Relaxed structures: Sr5Ge2Si

In Sr5Ge2Si, one Si atom in 4 was replaced by Ga or Pb. All runs used one cell of 32 atoms, in which the atoms and the lattice relaxed.

Ga substituting for Si in Sr5Ge2Si (I4/mcm), 1 in 4, relaxed in r2SCAN:
{"group": "C222", "cell": {"a": 11.521, "b": 15.901, "c": 11.523}, "sites": [["Ga", "2b", 0, 0.5, 0], ["Ge", "4k", 0.25, 0.25, 0.6369], ["Ge", "4k", 0.25, 0.25, 0.8612], ["Ge", "8l", 0.1377, 0.2487, 0.2502], ["Si", "2a", 0, 0, 0], ["Si", "2c", 0, 0.5, 0.5], ["Si", "2d", 0, 0, 0.5], ["Sr", "4g", 0, 0.2535, 0], ["Sr", "4h", 0, 0.243, 0.5], ["Sr", "8l", 0.0693, 0.3893, 0.7452], ["Sr", "8l", 0.0718, 0.1088, 0.7522], ["Sr", "8l", 0.2461, 0.1102, 0.0703], ["Sr", "8l", 0.2472, 0.3906, 0.4283]]}

Ga substituting for Si in Sr5Ge2Si (I4/mcm), 1 in 4, relaxed in PBEsol (doubtful: it relaxed to a cell whose proportions differ from the given one's by over 8%):
{"group": "C222", "cell": {"a": 11.348, "b": 15.76, "c": 11.352}, "sites": [["Ga", "2b", 0, 0.5, 0], ["Ge", "4k", 0.25, 0.25, 0.6361], ["Ge", "4k", 0.25, 0.25, 0.8616], ["Ge", "8l", 0.1371, 0.2487, 0.2502], ["Si", "2a", 0, 0, 0], ["Si", "2c", 0, 0.5, 0.5], ["Si", "2d", 0, 0, 0.5], ["Sr", "4g", 0, 0.2525, 0], ["Sr", "4h", 0, 0.2444, 0.5], ["Sr", "8l", 0.0704, 0.3909, 0.7457], ["Sr", "8l", 0.0729, 0.107, 0.7516], ["Sr", "8l", 0.2464, 0.1087, 0.071], ["Sr", "8l", 0.2479, 0.3926, 0.4271]]}

Pb substituting for Si in Sr5Ge2Si (I4/mcm), 1 in 4, relaxed in r2SCAN:
{"group": "C222", "cell": {"a": 11.577, "b": 15.873, "c": 11.577}, "sites": [["Ge", "4k", 0.25, 0.25, 0.6358], ["Ge", "4k", 0.25, 0.25, 0.8617], ["Ge", "8l", 0.1371, 0.2496, 0.2506], ["Pb", "2b", 0, 0.5, 0], ["Si", "2a", 0, 0, 0], ["Si", "2c", 0, 0.5, 0.5], ["Si", "2d", 0, 0, 0.5], ["Sr", "4g", 0, 0.2593, 0], ["Sr", "4h", 0, 0.2396, 0.5], ["Sr", "8l", 0.0704, 0.3874, 0.741], ["Sr", "8l", 0.0709, 0.1105, 0.7536], ["Sr", "8l", 0.2413, 0.1126, 0.0701], ["Sr", "8l", 0.2461, 0.3895, 0.4289]]}

Pb substituting for Si in Sr5Ge2Si (I4/mcm), 1 in 4, relaxed in PBEsol (doubtful: it relaxed to a cell whose proportions differ from the given one's by over 8%):
{"group": "C222", "cell": {"a": 11.396, "b": 15.749, "c": 11.398}, "sites": [["Ge", "4k", 0.25, 0.25, 0.6355], ["Ge", "4k", 0.25, 0.25, 0.8621], ["Ge", "8l", 0.1367, 0.2499, 0.2506], ["Pb", "2b", 0, 0.5, 0], ["Si", "2a", 0, 0, 0], ["Si", "2c", 0, 0.5, 0.5], ["Si", "2d", 0, 0, 0.5], ["Sr", "4g", 0, 0.2583, 0], ["Sr", "4h", 0, 0.2417, 0.5], ["Sr", "8l", 0.072, 0.3899, 0.7412], ["Sr", "8l", 0.072, 0.1083, 0.7528], ["Sr", "8l", 0.2412, 0.1103, 0.0716], ["Sr", "8l", 0.2472, 0.3919, 0.4277]]}
